Li2AcBSe3S (Cm)

This crystal was built from Li2AcBS4 (I-42m) by replacing 75% of the S by Se in an ordered pattern.

Method
We optimised the atoms and lattice with plane-wave r2SCAN in our DFT code, keeping the symmetry. We then ran the hybrid HSE06 (our DFT code) and AK13 (VASP) on the result. For comparison we relaxed it with PBEsol (our DFT code).

Computing times, on virtual CPUs of a shared AMD EPYC server
Method | k-points | One run
r2SCAN (our DFT code) | 5×5×5 | 1.7 min on 1 CPU
PBEsol (our DFT code) | 5×5×5 | 93 s on 1 CPU
AK13 (VASP) | 5×5×5 | not given
HSE06 (our DFT code) | 3×3×3 | 2 min on 1 CPU
One run is the wall time to compute the 8-atom cell from scratch, at fixed geometry with those k-points, plus any analysis of its bands, orbitals and charges, which differs between methods.

Spin-orbit coupling is left out of the properties listed below, though the crystal holds Ac. The formation energy's elemental references include the S8 molecule. AK13 is Armiento and Kümmel's GGA for exchange, whose potential mimics the derivative discontinuity, with no correlation.

Structure
Monoclinic, Cm (No. 8), with a = 7.739 Å, b = 9.452 Å, c = 5.987 Å, β = 129.4°
Li 4b (0.008, 0.258, 0.495)
B 2a (0.500, 0, 0.017)
Se 4b (0.148, 0.318, 0.005), 2a (0.168, 0, 0.636)
S 2a (0.524, 0, 0.356)
Ac 2a (0.997, 0, 0.993)

Li has 1 S at 2.47 and 3 Se at 2.55 to 2.62 Å; Ac has 2 S at 3.18 to 3.20 and 6 Se at 3.15 to 3.24 Å; B has 1 S at 1.92 and 3 Se at 2.09 Å.

Properties
Band gap (eV): r2SCAN gives 1.86, HSE06 gives 2.31, PBEsol gives 1.36, AK13 gives 2.74
Formation energy (eV/atom): r2SCAN gives −1.396, PBEsol gives −1.216
Volume per atom (Å³): r2SCAN gives 21.15, PBEsol gives 20.43
Mean static permittivity: r2SCAN gives 11.4, PBEsol gives 12.0
Bulk modulus (GPa): PBEsol gives 58
Harmonic-mean electron mass (m_e): r2SCAN gives 0.416, PBEsol gives 0.418, AK13 gives 0.516

In r2SCAN the gap is direct; the valence edge is mainly Se p; the conduction edge is mainly Ac d and B s.

Stability
At 0 K, r2SCAN finds no imaginary vibration at the zone centre. Its r2SCAN energy of mixing from Li2AcBS4 and Li2AcBSe4 in the I-42m structure is +3 meV/atom.